Relaxed structures: CdZn3O4

In CdZn3O4, one Zn atom in 12 (site 2 of 3) was replaced by Li or Al. All runs used one cell of 32 atoms, in which the atoms and the lattice relaxed.

Li substituting for Zn (site 2 of 3) in CdZn3O4 (R3m), 1 in 12, relaxed in PBE (Quantum ESPRESSO):
{"group": "R3m", "cell": {"a": 6.64, "c": 33.254}, "sites": [["Cd", "3a", 0, 0, 0.502], ["Cd", "9b", 0.1671, 0.3342, 0.8354], ["Li", "3a", 0, 0, 0.0007], ["O", "3a", 0, 0, 0.06], ["O", "3a", 0, 0, 0.3147], ["O", "3a", 0, 0, 0.5681], ["O", "3a", 0, 0, 0.8047], ["O", "9b", 0.0001, 0.5, 0.5685], ["O", "9b", 0.0004, 0.5002, 0.06], ["O", "9b", 0.0032, 0.5016, 0.3146], ["O", "9b", 0.1668, 0.3337, 0.1376], ["Zn", "3a", 0, 0, 0.255], ["Zn", "3a", 0, 0, 0.7455], ["Zn", "9b", 0.0058, 0.5029, 0.7448], ["Zn", "9b", 0.1668, 0.3335, 0.5894], ["Zn", "9b", 0.1692, 0.3384, 0.3328]]}

Al substituting for Zn (site 2 of 3) in CdZn3O4 (R3m), 1 in 12, relaxed in PBE (Quantum ESPRESSO):
{"group": "R3m", "cell": {"a": 6.644, "c": 33.399}, "sites": [["Al", "3a", 0, 0, 0.9994], ["Cd", "3a", 0, 0, 0.4971], ["Cd", "9b", 0.0003, 0.5002, 0.4981], ["O", "3a", 0, 0, 0.1956], ["O", "3a", 0, 0, 0.4279], ["O", "3a", 0, 0, 0.6864], ["O", "3a", 0, 0, 0.9455], ["O", "9b", 0.0005, 0.5003, 0.196], ["O", "9b", 0.001, 0.5005, 0.941], ["O", "9b", 0.0301, 0.515, 0.6836], ["O", "9b", 0.167, 0.334, 0.764], ["Zn", "3a", 0, 0, 0.2536], ["Zn", "3a", 0, 0, 0.7469], ["Zn", "9b", 0.0033, 0.5017, 0.254], ["Zn", "9b", 0.0034, 0.5017, 0.746], ["Zn", "9b", 0.1691, 0.3382, 0.3331]]}
